Relaxed structures: NS2

In NS2, every N atom was replaced by P or As. Each began in the structure of NS2, and the atoms and the lattice relaxed within its symmetry.

NS2 (P42nm), relaxed in r2SCAN+D3(BJ) (VASP):
{"group": "P4_2nm", "cell": {"a": 11.136, "c": 3.748}, "sites": [["N", "8d", 0.0719, 0.2448, 0.0036], ["S", "4c", 0.1119, 0.1119, 0.0651], ["S", "4c", 0.1759, 0.8241, 0.4993], ["S", "8d", 0.1436, 0.6504, 0.3334]]}

NS2 (P42nm), relaxed in rev-vdW-DF2 (VASP):
{"group": "P4_2nm", "cell": {"a": 11.105, "c": 3.731}, "sites": [["N", "8d", 0.0708, 0.246, 0.0033], ["S", "4c", 0.1115, 0.1115, 0.0675], ["S", "4c", 0.1746, 0.8254, 0.5073], ["S", "8d", 0.1416, 0.6501, 0.3284]]}

PS2 (P42nm), unstable to distortion according to a learned potential, relaxed in r2SCAN+D3(BJ) (VASP):
{"group": "P4_2nm", "cell": {"a": 13.253, "c": 3.986}, "sites": [["P", "8d", 0.0375, 0.2328, 0.8794], ["S", "4c", 0.0948, 0.0948, 0.7532], ["S", "4c", 0.2361, 0.7639, 0.7706], ["S", "8d", 0.154, 0.3322, 0.9778]]}

PS2 (P42nm), unstable to distortion according to a learned potential, relaxed in rev-vdW-DF2 (VASP):
{"group": "P4_2nm", "cell": {"a": 13.185, "c": 3.913}, "sites": [["P", "8d", 0.0345, 0.2331, 0.8775], ["S", "4c", 0.0937, 0.0937, 0.7378], ["S", "4c", 0.2361, 0.7639, 0.7864], ["S", "8d", 0.153, 0.3339, 0.9796]]}

AsS2 (P42nm), unstable to distortion according to a learned potential, relaxed in r2SCAN+D3(BJ) (VASP):
{"group": "P4_2nm", "cell": {"a": 13.958, "c": 3.497}, "sites": [["As", "8d", 0.034, 0.235, 0.9107], ["S", "4c", 0.086, 0.086, 0.8564], ["S", "4c", 0.2356, 0.7644, 0.7339], ["S", "8d", 0.1612, 0.3336, 0.9133]]}

AsS2 (P42nm), unstable to distortion according to a learned potential, relaxed in rev-vdW-DF2 (VASP):
{"group": "P4_2nm", "cell": {"a": 13.915, "c": 3.399}, "sites": [["As", "8d", 0.0302, 0.2363, 0.8985], ["S", "4c", 0.0835, 0.0835, 0.8566], ["S", "4c", 0.239, 0.761, 0.761], ["S", "8d", 0.1606, 0.3367, 0.9119]]}
